Relaxed structures: Pt3TeS5

In Pt3TeS5, a fraction x of the Pt atoms was replaced by Pd. Every composition used one cell of 9 atoms with 3 of these sites, and the atoms and the lattice relaxed.

Pt3TeS5 (Cm), relaxed in LDA (VASP):
{"group": "Cm", "cell": {"a": 11.52, "b": 3.633, "c": 7.981, "beta": 94.91}, "sites": [["Pt", "2a", 0.1694, 0.5, 0.3395], ["Pt", "2a", 0.3416, 0, 0.6597], ["Pt", "2a", 0.4951, 0.5, 0.996], ["S", "2a", 0.1305, 0.5, 0.0403], ["S", "2a", 0.2067, 0.5, 0.6361], ["S", "2a", 0.3098, 0, 0.3569], ["S", "2a", 0.3618, 0, 0.9562], ["S", "2a", 0.4778, 0.5, 0.6903], ["Te", "2a", 0.0073, 0, 0.325]]}

Pt3TeS5 (Cm), relaxed in SCAN+rVV10 (VASP):
{"group": "Cm", "cell": {"a": 12.27, "b": 3.606, "c": 8.225, "beta": 100.14}, "sites": [["Pt", "2a", 0.168, 0.5, 0.3407], ["Pt", "2a", 0.3425, 0, 0.6585], ["Pt", "2a", 0.4945, 0.5, 0.9966], ["S", "2a", 0.1244, 0.5, 0.0469], ["S", "2a", 0.2141, 0.5, 0.6317], ["S", "2a", 0.3027, 0, 0.3614], ["S", "2a", 0.3665, 0, 0.9483], ["S", "2a", 0.4734, 0.5, 0.6968], ["Te", "2a", 0.014, 0, 0.3191]]}

Pt3TeS5 (Cm), relaxed in vdW-DF-cx (SIESTA):
{"group": "Cm", "cell": {"a": 11.873, "b": 3.651, "c": 8.137, "beta": 97.12}, "sites": [["Pt", "2a", 0.1696, 0.5, 0.3396], ["Pt", "2a", 0.3426, 0, 0.6588], ["Pt", "2a", 0.4946, 0.5, 0.996], ["S", "2a", 0.1301, 0.5, 0.0409], ["S", "2a", 0.2082, 0.5, 0.6358], ["S", "2a", 0.3084, 0, 0.3562], ["S", "2a", 0.3611, 0, 0.9544], ["S", "2a", 0.4789, 0.5, 0.6926], ["Te", "2a", 0.0066, 0, 0.3257]]}

PdPt2TeS5 (Cm), relaxed in rVV10 (our DFT code):
{"group": "Cm", "cell": {"a": 12.251, "b": 3.694, "c": 8.265, "beta": 95.97}, "sites": [["Pd", "2a", 0.0039, 0, 0.9964], ["Pt", "2a", 0.1632, 0.5, 0.3531], ["Pt", "2a", 0.341, 0, 0.653], ["S", "2a", 0.131, 0.5, 0.0547], ["S", "2a", 0.2095, 0.5, 0.6473], ["S", "2a", 0.2972, 0, 0.3577], ["S", "2a", 0.3749, 0, 0.9461], ["S", "2a", 0.4731, 0.5, 0.6568], ["Te", "2a", 0.0063, 0, 0.3349]]}

PdPt2TeS5 (Cm), relaxed in LDA (VASP):
{"group": "Cm", "cell": {"a": 11.444, "b": 3.635, "c": 7.894, "beta": 93.29}, "sites": [["Pd", "2a", 0.4999, 0.5, 0.9936], ["Pt", "2a", 0.1691, 0.5, 0.3437], ["Pt", "2a", 0.3387, 0, 0.66], ["S", "2a", 0.1338, 0.5, 0.0407], ["S", "2a", 0.2026, 0.5, 0.6432], ["S", "2a", 0.3081, 0, 0.3575], ["S", "2a", 0.3651, 0, 0.9583], ["S", "2a", 0.4753, 0.5, 0.675], ["Te", "2a", 0.0073, 0, 0.3279]]}

PdPt2TeS5 (Cm), relaxed in SCAN+rVV10 (VASP):
{"group": "Cm", "cell": {"a": 12.102, "b": 3.606, "c": 8.137, "beta": 96.81}, "sites": [["Pd", "2a", 0.004, 0, 0.9978], ["Pt", "2a", 0.1619, 0.5, 0.3551], ["Pt", "2a", 0.3422, 0, 0.6512], ["S", "2a", 0.1296, 0.5, 0.0589], ["S", "2a", 0.2123, 0.5, 0.6461], ["S", "2a", 0.2947, 0, 0.3589], ["S", "2a", 0.3761, 0, 0.9431], ["S", "2a", 0.4724, 0.5, 0.6557], ["Te", "2a", 0.0069, 0, 0.3332]]}

PdPt2TeS5 (Cm), relaxed in HSE06+D3(BJ) (our DFT code):
{"group": "Cm", "cell": {"a": 11.709, "b": 3.59, "c": 8.01, "beta": 94.51}, "sites": [["Pd", "2a", 0.0041, 0, 0.9961], ["Pt", "2a", 0.1632, 0.5, 0.3554], ["Pt", "2a", 0.3409, 0, 0.6513], ["S", "2a", 0.1314, 0.5, 0.0574], ["S", "2a", 0.2078, 0.5, 0.6495], ["S", "2a", 0.2986, 0, 0.3557], ["S", "2a", 0.3747, 0, 0.9448], ["S", "2a", 0.4744, 0.5, 0.6507], ["Te", "2a", 0.0048, 0, 0.3391]]}

PdPt2TeS5 (Cm), relaxed in vdW-DF-cx (SIESTA):
{"group": "Cm", "cell": {"a": 11.825, "b": 3.655, "c": 8.059, "beta": 95.15}, "sites": [["Pd", "2a", 0.0029, 0, 0.9936], ["Pt", "2a", 0.1663, 0.5, 0.3484], ["Pt", "2a", 0.3399, 0, 0.6568], ["S", "2a", 0.1346, 0.5, 0.0462], ["S", "2a", 0.2048, 0.5, 0.6465], ["S", "2a", 0.3026, 0, 0.3566], ["S", "2a", 0.3693, 0, 0.9539], ["S", "2a", 0.4756, 0.5, 0.6662], ["Te", "2a", 0.004, 0, 0.3319]]}

Pd2PtTeS5 (Cm), relaxed in rVV10 (our DFT code):
{"group": "Cm", "cell": {"a": 12.046, "b": 3.685, "c": 8.168, "beta": 94.52}, "sites": [["Pd", "2a", 0.169, 0.5, 0.3475], ["Pd", "2a", 0.4987, 0.5, 0.995], ["Pt", "2a", 0.3395, 0, 0.6574], ["S", "2a", 0.1298, 0.5, 0.0452], ["S", "2a", 0.2061, 0.5, 0.6469], ["S", "2a", 0.3096, 0, 0.3576], ["S", "2a", 0.3658, 0, 0.9535], ["S", "2a", 0.4735, 0.5, 0.6649], ["Te", "2a", 0.008, 0, 0.3321]]}

Pd2PtTeS5 (Cm), relaxed in SCAN+rVV10 (VASP):
{"group": "Cm", "cell": {"a": 11.829, "b": 3.597, "c": 8.072, "beta": 95.19}, "sites": [["Pd", "2a", 0.1675, 0.5, 0.3504], ["Pd", "2a", 0.4958, 0.5, 0.9982], ["Pt", "2a", 0.3424, 0, 0.6539], ["S", "2a", 0.1255, 0.5, 0.0535], ["S", "2a", 0.2099, 0.5, 0.6447], ["S", "2a", 0.3123, 0, 0.3566], ["S", "2a", 0.3649, 0, 0.9464], ["S", "2a", 0.4752, 0.5, 0.6636], ["Te", "2a", 0.0064, 0, 0.3326]]}

Pd2PtTeS5 (Cm), relaxed in HSE06+D3(BJ) (our DFT code):
{"group": "Cm", "cell": {"a": 11.53, "b": 3.578, "c": 7.942, "beta": 93.29}, "sites": [["Pd", "2a", 0.1686, 0.5, 0.3516], ["Pd", "2a", 0.4983, 0.5, 0.9963], ["Pt", "2a", 0.3403, 0, 0.6538], ["S", "2a", 0.1284, 0.5, 0.0524], ["S", "2a", 0.2053, 0.5, 0.6481], ["S", "2a", 0.31, 0, 0.354], ["S", "2a", 0.366, 0, 0.9497], ["S", "2a", 0.4762, 0.5, 0.6564], ["Te", "2a", 0.0068, 0, 0.3378]]}

Pd3TeS5 (Cm), relaxed in rVV10 (our DFT code):
{"group": "Cm", "cell": {"a": 11.992, "b": 3.695, "c": 8.128, "beta": 94.35}, "sites": [["Pd", "2a", 0.1683, 0.5, 0.3468], ["Pd", "2a", 0.3387, 0, 0.6566], ["Pd", "2a", 0.4996, 0.5, 0.9956], ["S", "2a", 0.1308, 0.5, 0.0443], ["S", "2a", 0.2039, 0.5, 0.646], ["S", "2a", 0.3085, 0, 0.3541], ["S", "2a", 0.3679, 0, 0.9558], ["S", "2a", 0.4755, 0.5, 0.6624], ["Te", "2a", 0.0068, 0, 0.3385]]}

Pd3TeS5 (Cm), relaxed in SCAN+rVV10 (VASP):
{"group": "Cm", "cell": {"a": 11.758, "b": 3.607, "c": 8.055, "beta": 95.3}, "sites": [["Pd", "2a", 0.1672, 0.5, 0.3494], ["Pd", "2a", 0.343, 0, 0.6538], ["Pd", "2a", 0.4949, 0.5, 0.9992], ["S", "2a", 0.1253, 0.5, 0.053], ["S", "2a", 0.2085, 0.5, 0.6432], ["S", "2a", 0.3124, 0, 0.3532], ["S", "2a", 0.3646, 0, 0.9484], ["S", "2a", 0.479, 0.5, 0.6632], ["Te", "2a", 0.0052, 0, 0.3366]]}

Pd3TeS5 (Cm), relaxed in HSE06+D3(BJ) (our DFT code):
{"group": "Cm", "cell": {"a": 11.466, "b": 3.581, "c": 7.918, "beta": 93.55}, "sites": [["Pd", "2a", 0.1689, 0.5, 0.3509], ["Pd", "2a", 0.3405, 0, 0.6532], ["Pd", "2a", 0.4971, 0.5, 0.9969], ["S", "2a", 0.1282, 0.5, 0.0518], ["S", "2a", 0.2045, 0.5, 0.6471], ["S", "2a", 0.3112, 0, 0.3512], ["S", "2a", 0.3648, 0, 0.9501], ["S", "2a", 0.4787, 0.5, 0.6569], ["Te", "2a", 0.006, 0, 0.3418]]}

Pd3TeS5 (Cm), relaxed in vdW-DF-cx (SIESTA):
{"group": "Cm", "cell": {"a": 11.509, "b": 3.648, "c": 7.903, "beta": 92.84}, "sites": [["Pd", "2a", 0.1731, 0.5, 0.3397], ["Pd", "2a", 0.3362, 0, 0.6628], ["Pd", "2a", 0.4982, 0.5, 0.9922], ["S", "2a", 0.137, 0.5, 0.0317], ["S", "2a", 0.1967, 0.5, 0.6456], ["S", "2a", 0.3156, 0, 0.3534], ["S", "2a", 0.3596, 0, 0.9674], ["S", "2a", 0.4768, 0.5, 0.6759], ["Te", "2a", 0.0068, 0, 0.3313]]}
